Relaxed structures: VWCo2Sb2

In VWCo2Sb2, every W atom was replaced by Ti, Nb or Ta. Each began in the structure of VWCo2Sb2, and the atoms and the lattice relaxed within its symmetry.

VWCo2Sb2 (P-4m2), spin-polarized, relaxed in PBEsol (our DFT code):
{"group": "P-4m2", "cell": {"a": 4.122, "c": 5.806}, "sites": [["Co", "2g", 0, 0.5, 0.769], ["Sb", "1b", 0.5, 0.5, 0], ["Sb", "1d", 0, 0, 0.5], ["V", "1c", 0.5, 0.5, 0.5], ["W", "1a", 0, 0, 0]]}

VWCo2Sb2 (P-4m2), spin-polarized, relaxed in optB86b-vdW (VASP):
{"group": "P-4m2", "cell": {"a": 4.15, "c": 5.844}, "sites": [["Co", "2g", 0, 0.5, 0.77], ["Sb", "1b", 0.5, 0.5, 0], ["Sb", "1d", 0, 0, 0.5], ["V", "1c", 0.5, 0.5, 0.5], ["W", "1a", 0, 0, 0]]}

VWCo2Sb2 (P-4m2), spin-polarized, relaxed in TM (VASP):
{"group": "P-4m2", "cell": {"a": 4.124, "c": 5.807}, "sites": [["Co", "2g", 0, 0.5, 0.7666], ["Sb", "1b", 0.5, 0.5, 0], ["Sb", "1d", 0, 0, 0.5], ["V", "1c", 0.5, 0.5, 0.5], ["W", "1a", 0, 0, 0]]}

VWCo2Sb2 (P-4m2), spin-polarized, relaxed in HSE06 (our DFT code):
{"group": "P-4m2", "cell": {"a": 4.148, "c": 5.827}, "sites": [["Co", "2g", 0, 0.5, 0.7762], ["Sb", "1b", 0.5, 0.5, 0], ["Sb", "1d", 0, 0, 0.5], ["V", "1c", 0.5, 0.5, 0.5], ["W", "1a", 0, 0, 0]]}

TiVCo2Sb2 (P-4m2), spin-polarized, relaxed in PBEsol (our DFT code):
{"group": "P-4m2", "cell": {"a": 4.086, "c": 5.796}, "sites": [["Co", "2g", 0, 0.5, 0.7489], ["Sb", "1b", 0.5, 0.5, 0], ["Sb", "1d", 0, 0, 0.5], ["Ti", "1a", 0, 0, 0], ["V", "1c", 0.5, 0.5, 0.5]]}

TiVCo2Sb2 (P-4m2), spin-polarized, relaxed in optB86b-vdW (VASP):
{"group": "P-4m2", "cell": {"a": 4.114, "c": 5.839}, "sites": [["Co", "2g", 0, 0.5, 0.7493], ["Sb", "1b", 0.5, 0.5, 0], ["Sb", "1d", 0, 0, 0.5], ["Ti", "1a", 0, 0, 0], ["V", "1c", 0.5, 0.5, 0.5]]}

TiVCo2Sb2 (P-4m2), spin-polarized, relaxed in TM (VASP):
{"group": "P-4m2", "cell": {"a": 4.092, "c": 5.805}, "sites": [["Co", "2g", 0, 0.5, 0.7487], ["Sb", "1b", 0.5, 0.5, 0], ["Sb", "1d", 0, 0, 0.5], ["Ti", "1a", 0, 0, 0], ["V", "1c", 0.5, 0.5, 0.5]]}

NbVCo2Sb2 (P-4m2), spin-polarized, relaxed in PBEsol (our DFT code):
{"group": "P-4m2", "cell": {"a": 4.132, "c": 5.849}, "sites": [["Co", "2g", 0, 0.5, 0.7592], ["Nb", "1a", 0, 0, 0], ["Sb", "1b", 0.5, 0.5, 0], ["Sb", "1d", 0, 0, 0.5], ["V", "1c", 0.5, 0.5, 0.5]]}

NbVCo2Sb2 (P-4m2), spin-polarized, relaxed in optB86b-vdW (VASP):
{"group": "P-4m2", "cell": {"a": 4.166, "c": 5.894}, "sites": [["Co", "2g", 0, 0.5, 0.7589], ["Nb", "1a", 0, 0, 0], ["Sb", "1b", 0.5, 0.5, 0], ["Sb", "1d", 0, 0, 0.5], ["V", "1c", 0.5, 0.5, 0.5]]}

NbVCo2Sb2 (P-4m2), spin-polarized, relaxed in TM (VASP):
{"group": "P-4m2", "cell": {"a": 4.137, "c": 5.853}, "sites": [["Co", "2g", 0, 0.5, 0.7573], ["Nb", "1a", 0, 0, 0], ["Sb", "1b", 0.5, 0.5, 0], ["Sb", "1d", 0, 0, 0.5], ["V", "1c", 0.5, 0.5, 0.5]]}

TaVCo2Sb2 (P-4m2), spin-polarized, relaxed in PBEsol (our DFT code):
{"group": "P-4m2", "cell": {"a": 4.133, "c": 5.852}, "sites": [["Co", "2g", 0, 0.5, 0.7611], ["Sb", "1b", 0.5, 0.5, 0], ["Sb", "1d", 0, 0, 0.5], ["Ta", "1a", 0, 0, 0], ["V", "1c", 0.5, 0.5, 0.5]]}

TaVCo2Sb2 (P-4m2), spin-polarized, relaxed in optB86b-vdW (VASP):
{"group": "P-4m2", "cell": {"a": 4.163, "c": 5.893}, "sites": [["Co", "2g", 0, 0.5, 0.7615], ["Sb", "1b", 0.5, 0.5, 0], ["Sb", "1d", 0, 0, 0.5], ["Ta", "1a", 0, 0, 0], ["V", "1c", 0.5, 0.5, 0.5]]}

TaVCo2Sb2 (P-4m2), spin-polarized, relaxed in TM (VASP):
{"group": "P-4m2", "cell": {"a": 4.136, "c": 5.854}, "sites": [["Co", "2g", 0, 0.5, 0.759], ["Sb", "1b", 0.5, 0.5, 0], ["Sb", "1d", 0, 0, 0.5], ["Ta", "1a", 0, 0, 0], ["V", "1c", 0.5, 0.5, 0.5]]}

TaVCo2Sb2 (P-4m2), spin-polarized, relaxed in HSE06 (our DFT code):
{"group": "P-4m2", "cell": {"a": 4.168, "c": 5.882}, "sites": [["Co", "2g", 0, 0.5, 0.7614], ["Sb", "1b", 0.5, 0.5, 0], ["Sb", "1d", 0, 0, 0.5], ["Ta", "1a", 0, 0, 0], ["V", "1c", 0.5, 0.5, 0.5]]}
